Crystal record: LuAlTa2O8 (P2)

This crystal was modelled from LuScTa2O8 (P2; itself made from LuTaO4 by substitution) by replacing Sc by Al.

Method
We optimised the atoms and lattice with plane-wave PBEsol in VASP, keeping the symmetry. We then ran the hybrid r2SCAN0 (VASP) on the result. For comparison we relaxed it with the machine-learned potential SevenNet-l3i5.

Computing times, on virtual CPUs of a shared server
Method | k-points | One run
PBEsol (VASP) | 6×5×5 | 2.3 min on 2 CPUs
mBJ (VASP) | 6×5×5 | 6.2 min on 2 CPUs
r2SCAN0 (VASP) | 3×3×3 | 12 min on 6 CPUs
SevenNet-l3i5 | n/a | under 1 s on 1 CPU
One run is the wall time to compute the 12-atom cell from scratch, at fixed geometry with those k-points, plus any analysis of its bands, orbitals and charges, which differs between methods.

The r2SCAN0 k-mesh misses a band edge, which was reached by a step of 0.13 eV along the PBEsol bands. PBEsol (VASP): With the Lu_3 pseudopotential, Lu's bonds to O and F come out up to about 1% shorter than in all-electron runs with the same functional, and volumes up to 4% smaller.

Structure
Monoclinic, P2 (No. 3), with a = 4.731 Å, b = 5.621 Å, c = 5.045 Å, β = 90.8°
O 2e (0.299, 0.399, 0.322), 2e (0.740, 0.618, 0.177), 2e (0.225, 0.872, 0.317), 2e (0.765, 0.102, 0.140)
Al 1a (0, 0.833, 0)
Lu 1b (0, 0.175, 1/2)
Ta 1c (1/2, 0.327, 0), 1d (1/2, 0.685, 1/2)

Lu has 6 O at 2.10 to 2.22 Å; Ta has 6 O at 1.90 to 2.18 Å; Al has 6 O at 1.92 to 2.01 Å.

Properties
Band gap (eV): PBEsol gives 3.68, r2SCAN0 gives 6.42
Formation energy (eV/atom): PBEsol gives −3.170, SevenNet-l3i5 gives −3.061
Volume per atom (Å³): PBEsol gives 11.18, SevenNet-l3i5 gives 11.55
Bulk modulus (GPa): SevenNet-l3i5 gives 184
Harmonic-mean hole mass (m_e): PBEsol gives 1.86

In PBEsol the gap is indirect; the valence edge is mainly O p; the conduction edge is mainly Ta d.

Stability
At 0 K, SevenNet-l3i5 finds no imaginary vibration in a supercell of 48 atoms.